Computed properties of MgSn2ZnO4 (P3m1)

MgSn2ZnO4 was derived from MgCd2ZnO4 (P3m1; itself made from ZnO by substitution) by replacing Cd by Sn.

PBEsol: plane-wave DFT (VASP), gave the structure
SevenNet-l3i5: machine-learned potential, relaxed for itself

Computing times, on virtual CPUs of a shared server
Method | k-points | One run
PBEsol (VASP) | 12×12×3 | 3 min on 1 CPU
r2SCAN (VASP) | 12×12×3 | 8.1 min on 2 CPUs
SevenNet-l3i5 | n/a | under 1 s on 1 CPU
One run is the wall time to compute the 8-atom cell from scratch, at fixed geometry with those k-points, plus any analysis of its bands, orbitals and charges, which differs between methods.

A machine-learned potential finds that this structure, once disturbed, distorts and gains at least 75 meV per atom.

Formation energy (eV/atom): PBEsol gives −1.467, SevenNet-l3i5 gives −1.424
Volume per atom (Å³): PBEsol gives 15.07, SevenNet-l3i5 gives 15.80

It has no band gap in PBEsol.

At 0 K, SevenNet-l3i5 finds a vibration that is very soft or unstable.

Trigonal, P3m1 (No. 156), with a = 3.310 Å, c = 12.699 Å
O 1b (1/3, 2/3, 0.5876), 1a (0, 0, 0.7824), 1b (1/3, 2/3, 0.0879), 1a (0, 0, 0.2825)
Mg 1b (1/3, 2/3, 0.7508)
Zn 1b (1/3, 2/3, 0.2522)
Sn 1a (0, 0, 0.9983), 1a (0, 0, 0.4977)

Mg has 4 O at 1.95 to 2.07 Å; Zn has 4 O at 1.95 to 2.09 Å; Sn has 3 O at 2.22 to 2.23 Å.